Computed properties of Al2Te2Se (Cc)

This crystal was derived from In2Se3 (I41md) by replacing 66.7% of the Se by Te in an ordered pattern, then replacing In by Al.

Structure relaxed by PBEsol in the program VASP. Also run on that structure: the hybrid HSE06 (VASP) and r2SCAN (GPAW). Relaxed separately: the machine-learned potential PET-MAD-S 1.6.

Computing times, on virtual CPUs of a shared AMD EPYC server
Method | k-points | One run
PBEsol (VASP) | 4×4×4 | not given
r2SCAN (GPAW) | 4×4×4 | 6.5 min on 4 CPUs
HSE03 (VASP) | 2×2×3 | not given
HSE06 (VASP) | 2×2×2 | not given
PET-MAD-S 1.6 | n/a | under 1 s on 1 CPU
One run is the wall time to compute the 10-atom cell from scratch, at fixed geometry with those k-points, plus any analysis of its bands, orbitals and charges, which differs between methods. Semilocal runs correct the energies, forces and stresses of HSE06 (VASP) for a coarse k-mesh, and a single run's time leaves them out.

Spin-orbit coupling is left out of the properties listed below, though the crystal holds Te. The HSE06 k-mesh is coarse, which can put its gap about 0.1 eV off.

{"space_group": "Cc (No. 9)", "abc_angstrom": [10.649, 10.408, 7.441], "angles": [90, 131.29, 90], "sites": [["Te", "4a", 0.4973, 0.1257, 0.2172], ["Te", "4a", 0.2267, 0.2308, 0.4689], ["Se", "4a", 0.4565, 0.4951, 0.4276], ["Al", "4a", 0.488, 0.2621, 0.4982], ["Al", "4a", 0.2611, 0.4849, 0.4973]]}

Band gap (eV): PBEsol gives 1.85, HSE06 gives 2.65, r2SCAN gives 2.32
Formation energy (eV/atom): PBEsol gives −0.522, PET-MAD-S 1.6 gives −0.719
Volume per atom (Å³): PBEsol gives 30.98, PET-MAD-S 1.6 gives 32.05
Bulk modulus (GPa): PET-MAD-S 1.6 gives 23
Harmonic-mean electron mass (m_e): PBEsol gives 0.384, HSE06 gives 0.379, r2SCAN gives 0.394
Harmonic-mean hole mass (m_e): PBEsol gives 0.50, HSE06 gives 0.48, r2SCAN gives 0.51

In PBEsol the gap is indirect; the valence edge is mainly Te p; the conduction edge is mainly Al s and Te p.

At 0 K, PET-MAD-S 1.6 finds no imaginary vibration in a supercell of 80 atoms.